Hexagonal Ti2NbSi3 from first principles

Ti2NbSi3 was derived from Ti2NbAl3 (P-6m2; itself made from Ti by substitution) by replacing Al by Si.

Structure relaxed by PBEsol in our DFT code. Relaxed separately: the machine-learned potential MACE-MPA-0.

Computing times, on virtual CPUs of a shared Intel Xeon server
Method | k-points | One run
PBEsol (our DFT code) | 14×14×3 | 48 s on 1 CPU
r2SCAN (our DFT code) | 14×14×3 | 77 s on 1 CPU
HSE06 (our DFT code) | 11×11×3 | 1.8 min on 2 CPUs
MACE-MPA-0 | n/a | under 1 s on 1 CPU
One run is the wall time to compute the 6-atom cell from scratch, at fixed geometry with those k-points, plus any analysis of its bands, orbitals and charges, which differs between methods.

PBEsol: This metal's shear constants change too much with the k-mesh or smearing to give. The plasma energy is the unscreened one, from the bands' slopes on the Fermi surface, which was sampled on a fine grid of its own, and not on the k-mesh. It is not the plasmon's energy, which is shifted by transitions between bands. Among metals that have been measured, Drude fits to optical data mostly come within 10% of such values for simple and noble metals. They are up to about 40% lower for transition metals and their compounds, and lower still for strongly correlated ones. The mean over directions is a root mean square, and can be far from the value in any one direction: here the values in the basal plane and along c differ by a factor of up to 2.4. The product ρλ of resistivity and mean free path follows from the Fermi surface alone, which was sampled on a fine grid of its own, and not on the k-mesh. It assumes one mean free path λ for all electrons, and gives neither ρ nor λ by itself. The smaller it is, the less resistivity a thin film's or wire's surfaces add. As a guide to real films it is rough: among metals that have been measured, fits to resistivity against thickness match it for some, and are larger for most, at times tenfold. The mean over directions is a harmonic one, and can be far from the value in any one direction: here the values in the basal plane and along c differ by a factor of up to 5.2.

Method | Formation energy (eV/atom) | Volume per atom (Å³) | Drude plasma energy (mean over directions), in eV | Resistivity times mean free path, ρλ (mean over directions), in 10⁻¹⁶ Ω m²
PBEsol | −0.505 | 14.98 | 5.36 | 10.8
MACE-MPA-0 | −0.407 | 15.31 | n/a | n/a

It has no band gap in PBEsol, and the states at the Fermi level are mainly Ti d and Nb d. It has none in HSE06 either.

At 0 K, PBEsol finds an imaginary vibration in a supercell of 432 atoms, which may only come from too few k-points, though PBEsol in the program VASP finds no imaginary vibration at the zone centre.

data_Ti2NbSi3
_symmetry_space_group_name_H-M 'P-6m2'
_symmetry_Int_Tables_number 187
_cell_length_a 2.882
_cell_length_b 2.882
_cell_length_c 12.498
_cell_angle_alpha 90
_cell_angle_beta 90
_cell_angle_gamma 120
loop_
_atom_site_label
_atom_site_fract_x
_atom_site_fract_y
_atom_site_fract_z
Si1 0 0 0.1699
Si2 0 0 0.5
Ti1 0.6667 0.3333 0.3347
Nb1 0.6667 0.3333 0